LaY2Co2B2N3 (I4/mmm)

The starting structure is a calculated one from the Open Quantum Materials Database.

The geometry is from PBEsol (VASP, 520 eV cutoff) under symmetry constraints. Single-point runs followed with r2SCAN (VASP). Values from the machine-learned potential PET-OMat-S follow a separate relaxation.

Computing times, on virtual CPUs of a shared Intel Xeon server
Method | k-points | One run
PBEsol (VASP) | 9×9×9 | not given
r2SCAN (VASP) | 9×9×9 | not given
OFR2 (VASP) | 9×9×9 | not given
HSE06 (VASP) | 5×5×5 | not given
PET-OMat-S | n/a | under 1 s on 1 CPU
PBEsol+DMFT (w2dynamics) | 10×10×10 | 8 min on 8 CPUs
One run is the wall time to compute the 10-atom cell from scratch, at fixed geometry with those k-points, plus any analysis of its bands, orbitals and charges, which differs between methods. DMFT's k-points and times are for primitive cells, which can have fewer atoms, and one run covers its bands and all the iterations of its loop.

A machine-learned potential finds that this structure, once disturbed, distorts and gains at least 5 meV per atom. The properties listed below are for a state with no moment on Co. The density of states is a broadened average over interpolated bands, and can be 20% or more from the value at the Fermi level itself.

The crystal is tetragonal (I4/mmm). Its primitive cell in extended XYZ format, in Å:
10
Lattice="0 -3.5089 0 -3.5089 0 0 1.7544 -1.7544 -10.0835" pbc="T T T"
B -1.754 -1.754 -6.106
B 0 -3.509 -3.978
N -1.754 -1.754 0
N -1.754 -1.754 -7.604
N 0 -3.509 -2.48
Co -1.754 -3.509 -5.042
Co 0 -1.754 -5.042
Y -1.754 -1.754 -2.595
Y 0 -3.509 -7.488
La 0 0 0

Method | Formation energy (eV/atom) | Volume per atom (Å³) | Bulk modulus (GPa) | Density of states at E_F (states/eV per atom)
PBEsol | −1.224 | 12.42 | n/a | 0.29
PET-OMat-S | −1.146 | 12.81 | 165 | n/a
r2SCAN | n/a | n/a | n/a | 0.22

It has no band gap in PBEsol. Dynamical mean-field theory (PBEsol+DMFT in w2dynamics; U = 8.1 eV and J = 0.88 eV on Co d; a static U of 6 eV on N p; no 4f states) describes the paramagnet at 600 K. Such results depend on U and J, and some true Mott insulators stay metals. The paramagnet is a Fermi liquid. It has a mass enhancement of 1.1 and no large unscreened d moment.

At 0 K, PET-OMat-S finds it unstable, with imaginary vibration at the zone centre (down to 147i cm⁻¹).